Tetragonal AgGa2S4 from first principles

AgGa2S4 was modelled from AgIn2S4 (I4/mmm; itself made from Sr2CuO4 by substitution) by replacing In by Ga.

How was it computed?
GPAW relaxed the cell in PBE, with GPAW's PBE PAW data sets, plane waves to 550 eV, Gaussian smearing of 0.1 eV. A copy was also relaxed with the machine-learned potential PET-OMat-S.

Computing times, on virtual CPUs of a shared server
Method | k-points | One run
PBE (GPAW) | 8×8×8 | 3.4 min on 2 CPUs
PET-OMat-S | n/a | under 1 s on 1 CPU
One run is the wall time to compute the 7-atom cell from scratch, at fixed geometry with those k-points, plus any analysis of its bands, orbitals and charges, which differs between methods.

A machine-learned potential finds that this structure, once disturbed, distorts and gains at least 452 meV per atom. The density of states is a broadened average over interpolated bands, and can be 20% or more from the value at the Fermi level itself. The formation energy's elemental references include the S8 molecule.

What does the calculation predict?
Method | Formation energy (eV/atom) | Volume per atom (Å³) | Density of states at E_F (states/eV per atom)
PBE | 0.103 | 22.51 | 0.60
PET-OMat-S | 0.110 | 22.33 | n/a

It has no band gap in PBE, and the states at the Fermi level are mainly S p.

What is known of its stability?
At 0 K, PET-OMat-S finds it unstable, with imaginary vibration at the zone centre (down to 123i cm⁻¹). In PBE it is unstable against its elements.

Where are the atoms?
data_AgGa2S4
_symmetry_space_group_name_H-M 'I4/mmm'
_symmetry_Int_Tables_number 139
_cell_length_a 4.883
_cell_length_b 4.883
_cell_length_c 13.217
_cell_angle_alpha 90
_cell_angle_beta 90
_cell_angle_gamma 90
loop_
_atom_site_label
_atom_site_fract_x
_atom_site_fract_y
_atom_site_fract_z
S1 0 0.5 0
S2 0 0 0.2394
Ag1 0 0 0
Ga1 0 0 0.4038